Relaxed structures: MnNiCl2Br2

In MnNiCl2Br2, every Ni atom was replaced by Mg, Co or Zn. Each began in the structure of MnNiCl2Br2, and the atoms and the lattice relaxed within its symmetry.

MnZnCl2Br2 (C2/m), held on the lattice of MnNiCl2Br2, spin-polarized, relaxed in rVV10:
{"group": "C2/m", "cell": {"a": 12.209, "b": 3.678, "c": 6.382, "beta": 98.1}, "sites": [["Br", "4i", 0.1304, 0, 0.3592], ["Cl", "4i", 0.1138, 0.5, 0.8647], ["Mn", "2d", 0, 0.5, 0.5], ["Zn", "2a", 0, 0, 0]]}
